Magnetic moments of ScZrCoGe4 (Cmcm)

The starting structure is that of Zr2CuSi4 (Cmcm), with Cu replaced by Co, the Zr on one of its sites replaced by Sc, and Si replaced by Ge.

Method
VASP relaxed the atoms and the lattice in PBE, with PBE PAW potentials (Sc_sv, Co, Ge_d, Zr_sv), a 520 eV cutoff, Gaussian smearing of 0.1 eV and 7×7×7 k-points along the computed cell's own vectors. The spins are collinear and spin–orbit coupling is left out, so no moment has an orbital part. An atom's moment is the part within a sphere round it, so the atoms' moments needn't add up to the cell's.

Computing times, on virtual CPUs of a shared Intel Xeon server
Method | k-points | Work | Runs | Total CPU time
PBE (VASP) | 7×7×7 | 1 cell of 14 atoms, relaxed | 6 | 12 h
A total includes any relaxation, mostly from another method's geometry, and further runs for band edges, spin states, other properties or references, whose cells and meshes can differ.

The PBE formation energy is against the pure elements, each relaxed by the same method, and has no fitted corrections. In a test on known compounds, such values lay typically 0.05 eV per atom from measured enthalpies, and over 0.18 in one case of ten. It doesn't show whether the crystal is stable against other compounds.

Results
Net spin moment of the 14-atom cell: PBE gives 0.00 μB
Formation energy: PBE gives −0.570 eV/atom
Volume: PBE gives 17.27 Å³ per atom

In PBE the state given has no atom with a moment of 0.1 μB or more, and no gap or one of under 0.1 eV. Its spins started with sizes of 2.5 μB on Co. The crystal was first relaxed from a start with parallel spins, and two other patterns of signs were then tried at that geometry. Both ended with much the same moments as the first. An order that wasn't tried may lie lower. The relaxation kept the symmetry of the atoms and their starting spins. Any distortions of under 0.02 Å were then averaged out.

Structure
The crystal is orthorhombic, Cmcm (No. 63), with a = 3.842 Å, b = 32.934 Å, c = 3.822 Å. These and the sites are of the conventional cell, and the computed one has 14 atoms.

Element | Site | Position | Spin moment in PBE (μB)
Sc | 4c | 0, 0.6822, 1/4 | 0.00
Co | 4c | 0, 0.2500, 1/4 | 0.00
Ge | 4c | 0, 0.5280, 1/4 | 0.00
Ge | 4c | 0, 0.3850, 1/4 | 0.00
Ge | 4c | 0, 0.1148, 1/4 | 0.00
Ge | 4c | 0, 0.2085, 3/4 | 0.00
Zr | 4c | 0, 0.0475, 3/4 | 0.00